Trigonal RbBaSrO6Br from first principles

This crystal was derived from CsSr2O6I (R3) by replacing 50% of the Sr by Ba in an ordered pattern, then replacing Cs by Rb, then replacing I by Br.

How was it computed?
Our DFT code relaxed the cell in r2SCAN, with our DFT code's soft PAW datasets, plane waves to 500 eV, Gaussian smearing of 0.02 eV. That geometry also served for G0W0@PBE (VASP).

Computing times, on virtual CPUs of a shared Intel Xeon server
Method | k-points | One run
r2SCAN (our DFT code) | 5×5×5 | 92 s on 1 CPU
rMS-RPBEl (VASP) | 5×5×5 | not given
r2SCAN+D3(BJ) (our DFT code) | 5×5×5 | 61 s on 1 CPU
HSE06 (Quantum ESPRESSO) | 3×3×3 | not given
DD-r2SCANH (VASP) | 3×3×3 | not given
G0W0@PBE (VASP) | 3×3×3 | not given
evGW0@r2SCAN (VASP) | 3×3×3 | not given
G0W0+BSE (VASP) | 5×5×5 | not given
One run is the wall time to compute the 10-atom cell from scratch, at fixed geometry with those k-points, plus any analysis of its bands, orbitals and charges, which differs between methods. One run of DD-r2SCANH (VASP) leaves out the run for its permittivity. The time of a method with +BSE in its name includes its semilocal bands and screening, but not the run whose gap it borrows.

The G0W0@PBE gap is rough, as its basis and k-mesh aren't fully converged. The formation energy's elemental references include the Br2 molecule.

What does the calculation predict?
Property | Method and value
Band gap (eV) | r2SCAN gives 1.68, G0W0@PBE gives 3.23
Formation energy (eV/atom) | r2SCAN gives −1.374
Volume per atom (Å³) | r2SCAN gives 17.16
Mean static permittivity | r2SCAN gives 9.8

In r2SCAN the gap is direct; the valence edge is mainly O p. In Quantum ESPRESSO, PBEsol gives a band gap of 0.98 eV (while in our DFT code it gives 1.13 eV). The self-consistent evGW0@r2SCAN in the program VASP gives a band gap of 3.84 eV. The hybrid DD-r2SCANH in the program VASP disagrees on the band gap, giving 4.49 eV. Excitons were added by the Bethe-Salpeter equation (G0W0+BSE, in VASP), on r2SCAN bands moved rigidly to the gap of G0W0@PBE. In tests, such excitons' binding energies lay 10 to 90% above those of published calculations. The ions are held still. In a polar crystal their screening weakens the real binding, at times severalfold if it is well under 1 eV. In G0W0+BSE, the lowest direct exciton's binding energy is 1.63 eV. The binding energy counts from the smallest direct gap, and that exciton is dark or weak.

What is known of its stability?
At 0 K, r2SCAN finds no imaginary vibration at the zone centre, though the machine-learned potential MACE-MPA-0 finds it unstable, with imaginary vibration in a supercell of 80 atoms (down to 42i cm⁻¹).

Where are the atoms?
data_RbBaSrO6Br
_symmetry_space_group_name_H-M 'R3m'
_symmetry_Int_Tables_number 160
_cell_length_a 5.903
_cell_length_b 5.903
_cell_length_c 17.057
_cell_angle_alpha 90
_cell_angle_beta 90
_cell_angle_gamma 120
loop_
_atom_site_label
_atom_site_fract_x
_atom_site_fract_y
_atom_site_fract_z
O1 0.0421 0.5211 0.1649
O2 0.1919 0.3837 0.2881
Ba1 0 0 0.19
Sr1 0 0 0.7428
Br1 0 0 0.5579
Rb1 0 0 0.9619